Computed properties of Pd4CoNiIn6 (I4/mmm)

This crystal was derived from Pd2CuIn3 (P4/mmm) by replacing 50% of the Cu by Ni in an ordered pattern, then replacing Cu by Co.

The geometry is from r2SCAN (500 eV cutoff) under symmetry constraints. Values from the hybrid HSE06 and PBEsol follow a separate relaxation.

Computing times, on virtual CPUs of a shared AMD EPYC server
Method | k-points | One run
r2SCAN | 7×7×7 | 90 s on 2 CPUs
PBEsol | 7×7×7 | 98 s on 1 CPU
r2SCAN+rVV10 | 7×7×7 | 60 s on 2 CPUs
HSE06 | 7×7×7 | 72 s on 16 CPUs
HSEsol | 7×7×7 | 87 s on 16 CPUs
One run is the wall time to compute the 12-atom cell from scratch, at fixed geometry with those k-points, plus any analysis of its bands, orbitals and charges, which differs between methods.

r2SCAN: This metal's shear constants change too much with the k-mesh or smearing to give. r2SCAN tends to overstate a metal's moments. HSE06 tends to make a metal's bands too wide and its moments too large, so a GGA is often nearer to measurement. The density of states is a broadened average over interpolated bands, and can be 20% or more from the value at the Fermi level itself. The spins were started parallel, and another order may lie lower.

data_Pd4CoNiIn6
_symmetry_space_group_name_H-M 'I4/mmm'
_symmetry_Int_Tables_number 139
_cell_length_a 4.533
_cell_length_b 4.533
_cell_length_c 19.605
_cell_angle_alpha 90
_cell_angle_beta 90
_cell_angle_gamma 90
loop_
_atom_site_label
_atom_site_fract_x
_atom_site_fract_y
_atom_site_fract_z
Ni1 0 0 0
Co1 0 0 0.5
Pd1 0 0 0.165
Pd2 0 0 0.3376
In1 0 0.5 0.25
In2 0 0.5 0.0787

Formation energy (eV/atom): r2SCAN gives −0.372, HSE06 gives −0.533, PBEsol gives −0.345
Spin moment per atom (μB): r2SCAN gives 0.13, HSE06 gives 0.15, PBEsol gives 0.06
Volume per atom (Å³): r2SCAN gives 16.78, HSE06 gives 16.96, PBEsol gives 16.35
Bulk modulus (GPa): r2SCAN gives 124, PBEsol gives 138
Density of states within 0.4 eV of E_F (states/eV per atom): r2SCAN gives 0.33, HSE06 gives 0.24, PBEsol gives 0.47

It has no band gap in r2SCAN. It has none in HSE06 or HSEsol either.

At 0 K, PBEsol finds no imaginary vibration at the zone centre.